Cubic Cr4Co3AgO12 from first principles

The starting structure is that of NaV4Mn3O12 (R-3), with V replaced by Cr, Na replaced by Ag, and Mn replaced by Co.

VASP relaxed the atoms and the lattice in PBE+U, with PBE PAW potentials (O, Cr_pv, Co, Ag), a 520 eV cutoff, Gaussian smearing of 0.05 eV, U = 3.7 eV on Cr d, U = 3.32 eV on Co d and 4×4×4 k-points along the computed cell's own vectors. r2SCAN was run once at that geometry, with no U, from the same starting spins. Its potential for Cr has the 3p shell in the core. The spins are collinear and spin–orbit coupling is left out, so no moment has an orbital part. An atom's moment is the part within a sphere round it, so the atoms' moments needn't add up to the cell's. In a test, such moments on V to Ni lay typically 0.2 to 0.4 μB from measured ordered moments. In a test, a search of spin orders like the one below ended with antiparallel spins for three in four known antiferromagnets, and with parallel ones for seven in eight ferromagnets.

Computing times, on virtual CPUs of a shared Intel Xeon server
Method | k-points | Work | Runs | Total CPU time
PBE+U (VASP) | 4×4×4 | 1 cell of 20 atoms, relaxed | 19 | 12 h
r2SCAN (VASP) | 4×4×4 | 1 cell of 20 atoms, fixed geometry | 1 | 15 min
A total includes any relaxation, mostly from another method's geometry, and further runs for band edges, spin states, other properties or references, whose cells and meshes can differ.

In a metal, r2SCAN tends to overstate moments. The PBE+U formation energy is against the pure elements, each relaxed by the same method but with no U on Cr or Co. It includes the fitted corrections of Wang et al. (2021) that the Materials Project uses: −0.687 eV for each O, −1.999 eV for each Cr and −1.638 eV for each Co. In a test on known compounds, such values lay typically 0.05 eV per atom from measured enthalpies, and over 0.18 in one case of ten. It doesn't show whether the crystal is stable against other compounds.

The crystal is cubic, Im-3 (No. 204), with a = 7.392 Å. These and the sites are of the conventional cell, and the computed one has 20 atoms.

Element | Site | Position | Spin moment in PBE+U (μB) | Spin moment in r2SCAN (μB)
O | 24g | 0, 0.3188, 0.1740 | −0.14 | −0.12
Cr | 8c | 1/4, 1/4, 1/4 | 2.82 | 2.65
Co | 6b | 0, 0, 1/2 | −1.80 | −1.71
Ag | 2a | 0, 0, 0 | −0.13 | −0.08

Net spin moment of the 20-atom cell: PBE+U gives 4.00 μB, r2SCAN gives 4.00 μB
Formation energy: PBE+U gives −1.654 eV/atom
Volume: PBE+U gives 10.10 Å³ per atom

In PBE+U the state given has antiparallel spins that don't cancel, and no gap or one of under 0.1 eV. Its spins started with sizes of 4 μB on Cr and 4 μB on Co. The crystal was first relaxed from a start with parallel spins, and two other patterns of signs were then tried at that geometry. The lower lay 15 meV per atom of Co or Cr below the first state, so it was relaxed in its turn and is the one given. The first had parallel spins, with a net moment of 16.00 μB for this cell. An order that wasn't tried may lie lower. The relaxation kept the symmetry of the atoms and their starting spins. Any distortions of under 0.02 Å were then averaged out. The crystal started in the space group R-3 and ended in Im-3. That change may belong to this one state at 0 K, and need not be seen in a sample.